ZrMn3Pd12 (P4/mmm)

ZrMn3Pd12 was derived from TaMn3Pd12 (P4/mmm) by replacing Ta by Zr.

VASP relaxed the cell in r2SCAN, with PBE PAW potentials (Mn_pv, Zr_sv, Pd), a 500 eV cutoff, Gaussian smearing of 0.1 eV. A copy was also relaxed with PBEsol (VASP) and the machine-learned potential SevenNet-0.

Computing times, on virtual CPUs of a shared Intel Xeon server
Method | k-points | One run
r2SCAN (VASP) | 8×8×2 | not given
PBEsol (VASP) | 8×8×2 | not given
SevenNet-0 | n/a | under 1 s on 1 CPU
PBEsol+DMFT (w2dynamics) | 10×10×2 | 33 min on 16 CPUs
One run is the wall time to compute the 16-atom cell from scratch, at fixed geometry with those k-points, plus any analysis of its bands, orbitals and charges, which differs between methods. DMFT's k-points and times are for primitive cells, which can have fewer atoms, and one run covers its bands and all the iterations of its loop.

The formation energy's elemental references include antiferromagnetic fcc Mn. The density of states is a broadened average over interpolated bands, and can be 20% or more from the value at the Fermi level itself. The spins were started parallel, and another order may lie lower.

The crystal is tetragonal, P4/mmm (No. 123), with a = 3.940 Å, c = 15.675 Å. Its sites are Mn 1b (0, 0, 1/2), 2g (0, 0, 0.2548); Pd 1c (1/2, 1/2, 0), 1d (1/2, 1/2, 1/2), 2h (1/2, 1/2, 0.2527), 4i (0, 1/2, 0.1282), 4i (0, 1/2, 0.3771); Zr 1a (0, 0, 0).

Formation energy (eV/atom): r2SCAN gives −0.503, PBEsol gives −0.357, SevenNet-0 gives −0.373
Spin moment per atom (μB): r2SCAN gives 0.90, PBEsol gives 0.83
Volume per atom (Å³): r2SCAN gives 15.20, PBEsol gives 14.66, SevenNet-0 gives 15.63
Bulk modulus (GPa): SevenNet-0 gives 122
Density of states within 0.4 eV of E_F (states/eV per atom): r2SCAN gives 0.67, PBEsol gives 0.82

It has no band gap in r2SCAN, and the states at the Fermi level are mainly Pd d. Dynamical mean-field theory (PBEsol+DMFT in w2dynamics; U = 6 eV and J = 0.76 eV on Mn d; U = 5.1 eV and J = 0.7 eV on Pd d) describes the paramagnet at 600 K. Such results depend on U and J. The paramagnet is a metal whose carriers scatter off the localised d electrons of Mn, so no mass enhancement is given. It has unscreened d moments of up to 4.2 μB.

At 0 K, SevenNet-0 finds no imaginary vibration in a supercell of 64 atoms.